Relaxed structures: LaPt4CuGa2

The amount of Zn in LaPt4CuGa2 was varied, by putting it in place of one Ga atom in cells of 32 and 16 atoms. In each cell the atoms and the lattice relaxed.

LaPt4CuGa2 (R-3m), relaxed in r2SCAN+D3(BJ):
{"group": "R-3m", "cell": {"a": 4.234, "c": 26.498}, "sites": [["Cu", "3b", 0, 0, 0.5], ["Ga", "6c", 0, 0, 0.2365], ["La", "3a", 0, 0, 0], ["Pt", "6c", 0, 0, 0.1341], ["Pt", "6c", 0, 0, 0.4051]]}

Zn substituting for Ga in LaPt4CuGa2 (R-3m), 12.5% Zn, relaxed in r2SCAN:
{"group": "R3m", "cell": {"a": 8.508, "c": 26.68}, "sites": [["Cu", "3a", 0, 0, 0.5002], ["Cu", "9b", 0.0041, 0.502, 0.4994], ["Ga", "3a", 0, 0, 0.2376], ["Ga", "9b", 0.001, 0.5005, 0.2358], ["Ga", "9b", 0.0012, 0.5006, 0.7635], ["La", "3a", 0, 0, 0.0001], ["La", "9b", 0.1672, 0.3345, 0.3337], ["Pt", "3a", 0, 0, 0.1366], ["Pt", "3a", 0, 0, 0.4055], ["Pt", "3a", 0, 0, 0.5947], ["Pt", "3a", 0, 0, 0.8676], ["Pt", "9b", 0.0007, 0.5004, 0.8654], ["Pt", "9b", 0.0017, 0.5009, 0.1337], ["Pt", "9b", 0.1668, 0.3337, 0.9276], ["Pt", "9b", 0.1677, 0.3354, 0.7385], ["Zn", "3a", 0, 0, 0.7651]]}

Zn substituting for Ga in LaPt4CuGa2 (R-3m), 12.5% Zn, relaxed in PBEsol:
{"group": "R3m", "cell": {"a": 8.476, "c": 26.297}, "sites": [["Cu", "3a", 0, 0, 0.5001], ["Cu", "9b", 0.0037, 0.5019, 0.4995], ["Ga", "3a", 0, 0, 0.2382], ["Ga", "9b", 0.0008, 0.5004, 0.2366], ["Ga", "9b", 0.0011, 0.5005, 0.7627], ["La", "3a", 0, 0, 0.0001], ["La", "9b", 0.1673, 0.3346, 0.3337], ["Pt", "3a", 0, 0, 0.1358], ["Pt", "3a", 0, 0, 0.4047], ["Pt", "3a", 0, 0, 0.5954], ["Pt", "3a", 0, 0, 0.8678], ["Pt", "9b", 0.0008, 0.5004, 0.8659], ["Pt", "9b", 0.0015, 0.5008, 0.1333], ["Pt", "9b", 0.1668, 0.3335, 0.9284], ["Pt", "9b", 0.1675, 0.335, 0.7377], ["Zn", "3a", 0, 0, 0.7642]]}

Zn substituting for Ga in LaPt4CuGa2 (R-3m), 12.5% Zn, relaxed in r2SCAN+D3(BJ):
{"group": "R3m", "cell": {"a": 8.468, "c": 26.466}, "sites": [["Cu", "3a", 0, 0, 0.4998], ["Cu", "9b", 0.1686, 0.3372, 0.8339], ["Ga", "3a", 0, 0, 0.7622], ["Ga", "9b", 0.1671, 0.3343, 0.0972], ["Ga", "9b", 0.1672, 0.3344, 0.5702], ["La", "3a", 0, 0, 0.9999], ["La", "9b", 0.0011, 0.5006, 0.9996], ["Pt", "3a", 0, 0, 0.1323], ["Pt", "3a", 0, 0, 0.4049], ["Pt", "3a", 0, 0, 0.5949], ["Pt", "3a", 0, 0, 0.8638], ["Pt", "9b", 0.0003, 0.5001, 0.4053], ["Pt", "9b", 0.0019, 0.5009, 0.5953], ["Pt", "9b", 0.167, 0.3341, 0.4677], ["Pt", "9b", 0.1675, 0.3349, 0.1998], ["Zn", "3a", 0, 0, 0.2353]]}

Zn substituting for Ga in LaPt4CuGa2 (R-3m), 25% Zn, relaxed in r2SCAN:
16
Lattice="-4.2534 0 0 -2.1267 -3.6836 0 -2.1267 -1.2279 17.7559" pbc="T T T"
La -6.38 -3.684 0.013
Pt -2.127 -1.228 1.945
Ga -4.253 -2.456 2.61
Pt -6.38 -3.684 3.535
Cu -2.127 -1.228 4.484
Pt -4.253 -2.456 5.311
Zn -6.38 -3.684 6.26
Pt -2.127 -1.228 6.99
La -4.253 -2.456 8.837
Pt -6.38 -3.684 10.79
Ga -2.127 -1.228 11.443
Pt -4.253 -2.456 12.45
Cu -6.38 -3.684 13.313
Pt -2.127 -1.228 14.169
Ga -4.253 -2.456 15.179
Pt -6.38 -3.684 15.839

Zn substituting for Ga in LaPt4CuGa2 (R-3m), 25% Zn, relaxed in PBEsol:
16
Lattice="-4.2382 0 0 -2.1191 -3.6704 0 -2.1191 -1.2235 17.4823" pbc="T T T"
La -6.357 -3.67 0.015
Pt -2.119 -1.223 1.892
Ga -4.238 -2.447 2.553
Pt -6.357 -3.67 3.475
Cu -2.119 -1.223 4.413
Pt -4.238 -2.447 5.251
Zn -6.357 -3.67 6.188
Pt -2.119 -1.223 6.901
La -4.238 -2.447 8.697
Pt -6.357 -3.67 10.599
Ga -2.119 -1.223 11.245
Pt -4.238 -2.447 12.241
Cu -6.357 -3.67 13.106
Pt -2.119 -1.223 13.964
Ga -4.238 -2.447 14.963
Pt -6.357 -3.67 15.615

Zn substituting for Ga in LaPt4CuGa2 (R-3m), 25% Zn, relaxed in r2SCAN+D3(BJ):
16
Lattice="-4.2339 0 0 -2.117 -3.6667 0 -2.117 -1.2222 17.605" pbc="T T T"
La -6.351 -3.667 0.013
Pt -2.117 -1.222 1.917
Ga -4.234 -2.444 2.58
Pt -6.351 -3.667 3.505
Cu -2.117 -1.222 4.446
Pt -4.234 -2.444 5.274
Zn -6.351 -3.667 6.218
Pt -2.117 -1.222 6.943
La -4.234 -2.444 8.762
Pt -6.351 -3.667 10.683
Ga -2.117 -1.222 11.337
Pt -4.234 -2.444 12.336
Cu -6.351 -3.667 13.198
Pt -2.117 -1.222 14.054
Ga -4.234 -2.444 15.057
Pt -6.351 -3.667 15.716
